Relaxed structures: GaScN2

In GaScN2, every Ga atom was replaced by B or In. Each began in the structure of GaScN2, and the atoms and the lattice relaxed within its symmetry.

InScN2 (P-4m2), held on the lattice of GaScN2, relaxed in PBEsol (Quantum ESPRESSO):
{"group": "P-4m2", "cell": {"a": 3.309, "c": 4.671}, "sites": [["In", "1a", 0, 0, 0], ["N", "2g", 0, 0.5, 0.2621], ["Sc", "1c", 0.5, 0.5, 0.5]]}
